Crystal record: MgZrIrMn (F-43m)

MgZrIrMn was derived from MgZrIrCo (F-43m) by replacing Co by Mn.

Method
Our DFT code relaxed the cell in r2SCAN, with our DFT code's soft PAW datasets, plane waves to 500 eV, Gaussian smearing of 0.1 eV. A copy was also relaxed with the hybrid HSE06 (our DFT code) and PBEsol (VASP).

Computing times, on virtual CPUs of a shared AMD EPYC server
Method | k-points | One run
r2SCAN (our DFT code) | 10×10×10 | 50 s on 1 CPU
r2SCAN (VASP) | 10×10×10 | not given
PBEsol (VASP) | 10×10×10 | not given
r2SCAN+SOC (VASP) | 10×10×10 | not given
rMGGAC (VASP) | 10×10×10 | not given
MS2 (GPAW) | 10×10×10 | not given
HISS (our DFT code) | 8×8×8 | 76 s on 6 CPUs
HSE06 (our DFT code) | 8×8×8 | 66 s on 6 CPUs
One run is the wall time to compute the 4-atom cell from scratch, at fixed geometry with those k-points, plus any analysis of its bands, orbitals and charges, which differs between methods.

r2SCAN tends to overstate a metal's moments. The formation energy's elemental references include antiferromagnetic fcc Mn. HSE06 tends to make a metal's bands too wide and its moments too large, so a GGA is often nearer to measurement. The density of states is a broadened average over interpolated bands, and can be 20% or more from the value at the Fermi level itself. Bulk MgZrIrMn was computed with parallel spins. At its relaxed geometry under PBEsol, the lower of two antiparallel starts ends within 15 meV per magnetic atom, so the true order is left open. That test may not hold for r2SCAN, which finds much larger moments.

Structure
The crystal is cubic (F-43m). Its primitive cell in JSON:
{"lattice_angstrom": [[-3.2439, -2.2938, -2.2938], [0.0, -4.5876, 0.0], [-3.2439, -2.2938, 2.2938]], "species": ["Mg", "Mn", "Zr", "Ir"], "fractional": [[0.0, 0.0, 0.0], [0.75, 0.75, 0.75], [0.5, 0.5, 0.5], [0.25, 0.25, 0.25]]}

Properties
Property | r2SCAN | HSE06 | PBEsol
Formation energy (eV/atom) | −0.486 | −0.513 | −0.278
Spin moment per atom (μB) | 1.00 | 1.00 | 0.79
Volume per atom (Å³) | 17.07 | 17.15 | 16.25
Bulk modulus (GPa) | n/a | 132 | 126
Density of states at E_F (states/eV per atom) | 0.31 | 0.24 | 1.16
Shear modulus (GPa) | n/a | 61 | 44

It has no band gap in r2SCAN. It has none in HISS or HSE06 either.

Stability
At 0 K, r2SCAN finds no imaginary vibration at the zone centre.